Relaxed structures: AlNbO4

In AlNbO4, one O atom in 16 (next to 1 Al and 2 Nb) was replaced by N, F or As. All runs used one cell of 24 atoms, in which the atoms and the lattice relaxed.

N substituting for O (next to 1 Al and 2 Nb) in AlNbO4 (Cmmm), 1 in 16, spin-polarized, relaxed in LDA (Quantum ESPRESSO):
{"group": "Imm2", "cell": {"a": 6.36, "b": 11.847, "c": 6.467}, "sites": [["Al", "2a", 0, 0, 0.006], ["Al", "2b", 0, 0.5, 0.9966], ["Al", "4d", 0, 0.2493, 0.0003], ["N", "2a", 0, 0, 0.7043], ["Nb", "4d", 0, 0.1238, 0.5012], ["Nb", "4d", 0, 0.3746, 0.4979], ["O", "2a", 0, 0, 0.2968], ["O", "2b", 0, 0.5, 0.2957], ["O", "2b", 0, 0.5, 0.7007], ["O", "4d", 0, 0.2508, 0.7028], ["O", "4d", 0, 0.2536, 0.2951], ["O", "8e", 0.192, 0.1253, 0.0032], ["O", "8e", 0.192, 0.3757, 0.9981]]}

F substituting for O (next to 1 Al and 2 Nb) in AlNbO4 (Cmmm), 1 in 16, spin-polarized, relaxed in LDA (Quantum ESPRESSO):
{"group": "Imm2", "cell": {"a": 6.324, "b": 11.779, "c": 6.54}, "sites": [["Al", "2a", 0, 0, 0.9865], ["Al", "2b", 0, 0.5, 0.9946], ["Al", "4d", 0, 0.2505, 0.0061], ["F", "2a", 0, 0, 0.2897], ["Nb", "4d", 0, 0.1361, 0.5171], ["Nb", "4d", 0, 0.3811, 0.4946], ["O", "2a", 0, 0, 0.6949], ["O", "2b", 0, 0.5, 0.2839], ["O", "2b", 0, 0.5, 0.7076], ["O", "4d", 0, 0.2478, 0.296], ["O", "4d", 0, 0.2521, 0.7113], ["O", "8e", 0.1912, 0.1242, 0.9993], ["O", "8e", 0.1942, 0.3763, 0.9989]]}

As substituting for O (next to 1 Al and 2 Nb) in AlNbO4 (Cmmm), 1 in 16, spin-polarized, relaxed in LDA (Quantum ESPRESSO):
{"group": "Imm2", "cell": {"a": 6.328, "b": 11.986, "c": 6.804}, "sites": [["Al", "2a", 0, 0, 0.0468], ["Al", "2b", 0, 0.5, 0.0082], ["Al", "4d", 0, 0.2508, 0.9831], ["As", "2a", 0, 0, 0.721], ["Nb", "4d", 0, 0.1364, 0.453], ["Nb", "4d", 0, 0.3764, 0.5136], ["O", "2a", 0, 0, 0.303], ["O", "2b", 0, 0.5, 0.3057], ["O", "2b", 0, 0.5, 0.7022], ["O", "4d", 0, 0.2476, 0.6938], ["O", "4d", 0, 0.2715, 0.2947], ["O", "8e", 0.1893, 0.1296, 0.0258], ["O", "8e", 0.1911, 0.3758, 0.9833]]}
